Relaxed structures: RbNaTe

In RbNaTe, a fraction x of the Rb atoms was replaced by K. Every composition used one cell of 12 atoms with 4 of these sites, and the atoms and the lattice relaxed.

RbNaTe (F-43m), relaxed in PBEsol (VASP):
{"group": "F-43m", "cell": {"a": 7.941}, "sites": [["Na", "4c", 0.25, 0.25, 0.25], ["Rb", "4d", 0.25, 0.25, 0.75], ["Te", "4a", 0, 0, 0]]}

K3RbNa4Te4 (P-43m), relaxed in PBEsol (VASP):
{"group": "P-43m", "cell": {"a": 7.773}, "sites": [["K", "3d", 0, 0, 0.5], ["Na", "1a", 0, 0, 0], ["Na", "3c", 0, 0.5, 0.5], ["Rb", "1b", 0.5, 0.5, 0.5], ["Te", "4e", 0.2458, 0.2458, 0.7542]]}
